Relaxed structures: CaSe2

In CaSe2, every Ca atom was replaced by Mg, Sr or Ba. Each began in the structure of CaSe2, and the atoms and the lattice relaxed within its symmetry.

CaSe2 (I4/mmm), unstable to distortion according to a learned potential, relaxed in PBE+D3(BJ) (our DFT code):
{"group": "I4/mmm", "cell": {"a": 3.904, "c": 9.909}, "sites": [["Ca", "2b", 0, 0, 0.5], ["Se", "4e", 0, 0, 0.1241]]}

CaSe2 (I4/mmm), unstable to distortion according to a learned potential, relaxed in LDA (SIESTA):
{"group": "I4/mmm", "cell": {"a": 3.841, "c": 9.737}, "sites": [["Ca", "2b", 0, 0, 0.5], ["Se", "4e", 0, 0, 0.1286]]}

MgSe2 (I4/mmm), unstable to distortion according to a learned potential, relaxed in PBE+D3(BJ) (our DFT code):
{"group": "I4/mmm", "cell": {"a": 3.617, "c": 9.578}, "sites": [["Mg", "2b", 0, 0, 0.5], ["Se", "4e", 0, 0, 0.1322]]}

MgSe2 (I4/mmm), unstable to distortion according to a learned potential, relaxed in LDA (SIESTA):
{"group": "I4/mmm", "cell": {"a": 3.6, "c": 9.538}, "sites": [["Mg", "2b", 0, 0, 0.5], ["Se", "4e", 0, 0, 0.1367]]}

SrSe2 (I4/mmm), unstable to distortion according to a learned potential, relaxed in PBE+D3(BJ) (our DFT code):
{"group": "I4/mmm", "cell": {"a": 4.134, "c": 9.989}, "sites": [["Se", "4e", 0, 0, 0.1226], ["Sr", "2b", 0, 0, 0.5]]}

SrSe2 (I4/mmm), unstable to distortion according to a learned potential, relaxed in LDA (SIESTA):
{"group": "I4/mmm", "cell": {"a": 4.069, "c": 9.786}, "sites": [["Se", "4e", 0, 0, 0.1273], ["Sr", "2b", 0, 0, 0.5]]}

BaSe2 (I4/mmm), unstable to distortion according to a learned potential, relaxed in PBE+D3(BJ) (our DFT code):
{"group": "I4/mmm", "cell": {"a": 4.392, "c": 9.933}, "sites": [["Ba", "2b", 0, 0, 0.5], ["Se", "4e", 0, 0, 0.1217]]}

BaSe2 (I4/mmm), unstable to distortion according to a learned potential, relaxed in LDA (SIESTA):
{"group": "I4/mmm", "cell": {"a": 4.331, "c": 9.715}, "sites": [["Ba", "2b", 0, 0, 0.5], ["Se", "4e", 0, 0, 0.1262]]}

SrSe2 (I4/mmm), held on the lattice of CaSe2, relaxed in PBE+D3(BJ) (our DFT code):
{"group": "I4/mmm", "cell": {"a": 3.904, "c": 9.91}, "sites": [["Se", "4e", 0, 0, 0.1256], ["Sr", "2b", 0, 0, 0.5]]}

SrSe2 (I4/mmm), held on the lattice of CaSe2, relaxed in LDA (SIESTA):
{"group": "I4/mmm", "cell": {"a": 3.841, "c": 9.737}, "sites": [["Se", "4e", 0, 0, 0.1312], ["Sr", "2b", 0, 0, 0.5]]}
